Crystal record: Ca2MnSn2O7 (P-421m)

The starting structure is that of Sr2CoGe2O7 (P-421m), with Co replaced by Mn, Sr replaced by Ca, and Ge replaced by Sn.

Method
VASP relaxed the atoms and the lattice in PBE+U, with PBE PAW potentials (O, Ca_pv, Mn_pv, Sn_d), a 520 eV cutoff, Gaussian smearing of 0.05 eV, U = 3.9 eV on Mn d and 3×3×4 k-points along the computed cell's own vectors. r2SCAN was run once at that geometry, with no U, from the same starting spins. The spins are collinear and spin–orbit coupling is left out, so no moment has an orbital part. An atom's moment is the part within a sphere round it, so the atoms' moments needn't add up to the cell's. In a test, such moments on V to Ni lay typically 0.2 to 0.4 μB from measured ordered moments. In a test, a search of spin orders like the one below ended with antiparallel spins for three in four known antiferromagnets, and with parallel ones for seven in eight ferromagnets.

Computing times, on virtual CPUs of a shared Intel Xeon server
Method | k-points | Work | Runs | Total CPU time
PBE+U (VASP) | 3×3×4 | 1 cell of 24 atoms, relaxed | 6 | 3.6 h
r2SCAN (VASP) | 3×3×4 | 1 cell of 24 atoms, fixed geometry | 1 | 72 min
A total includes any relaxation, mostly from another method's geometry, and further runs for band edges, spin states, other properties or references, whose cells and meshes can differ.

A machine-learned potential finds that the relaxed structure, once disturbed, distorts and gains about 70 meV per atom or more. The PBE+U formation energy is against the pure elements, each relaxed by the same method but with no U on Mn. It includes the fitted corrections of Wang et al. (2021) that the Materials Project uses: −0.687 eV for each O and −1.668 eV for each Mn. In a test on known compounds, such values lay typically 0.05 eV per atom from measured enthalpies, and over 0.18 in one case of ten. It doesn't show whether the crystal is stable against other compounds.

Results
Property | Method and value
Net spin moment of the 24-atom cell | PBE+U gives 0.00 μB, r2SCAN gives 0.00 μB
Formation energy | PBE+U gives −2.335 eV/atom
Volume | PBE+U gives 17.48 Å³ per atom

In PBE+U the state given has antiparallel spins that cancel, and a gap at the computed k-points. Its spins started with sizes of 5 μB on Mn. The crystal was first relaxed from a start with parallel spins, and one other pattern of signs was then tried at that geometry. That lay 2 meV per atom of Mn below the first state, so it was relaxed in its turn and is the one given. The first had parallel spins, with a net moment of 10.00 μB for this cell. So small a difference leaves the true order open. The relaxation kept the symmetry of the atoms and their starting spins. Any distortions of under 0.02 Å were then averaged out.

Structure
The crystal is tetragonal (P-421m). Its 24-atom cell in JSON:
{"lattice_angstrom": [[8.6913, 0.0, 0.0], [0.0, 8.6913, 0.0], [0.0, 0.0, 5.5535]], "species": ["O", "O", "O", "O", "O", "O", "O", "O", "O", "O", "O", "O", "O", "O", "Ca", "Ca", "Ca", "Ca", "Mn", "Mn", "Sn", "Sn", "Sn", "Sn"], "fractional": [[0.5, 0.0, 0.7447], [0.0, 0.5, 0.2553], [0.1179, 0.3821, 0.7813], [0.6179, 0.1179, 0.2187], [0.8821, 0.6179, 0.7813], [0.3821, 0.8821, 0.2187], [0.6195, 0.3503, 0.7143], [0.1195, 0.1497, 0.2857], [0.3805, 0.6497, 0.7143], [0.8805, 0.8503, 0.2857], [0.6497, 0.6195, 0.2857], [0.1497, 0.8805, 0.7143], [0.3503, 0.3805, 0.2857], [0.8503, 0.1195, 0.7143], [0.641, 0.859, 0.0789], [0.141, 0.641, 0.9211], [0.359, 0.141, 0.0789], [0.859, 0.359, 0.9211], [0.0, 0.0, 0.5], [0.5, 0.5, 0.5], [0.147, 0.353, 0.436], [0.647, 0.147, 0.564], [0.853, 0.647, 0.436], [0.353, 0.853, 0.564]]}

Spin moments in μB, in the same order of atoms:
PBE+U: 0.00 0.00 0.00 0.00 0.00 0.00 −0.02 0.02 −0.02 0.02 −0.02 0.02 −0.02 0.02 0.00 0.00 0.00 0.00 4.56 −4.56 0.00 0.00 0.00 0.00
r2SCAN: 0.00 0.00 0.00 0.00 0.00 0.00 −0.04 0.04 −0.04 0.04 −0.04 0.04 −0.04 0.04 0.00 0.00 0.00 0.00 4.45 −4.45 0.00 0.00 0.00 0.00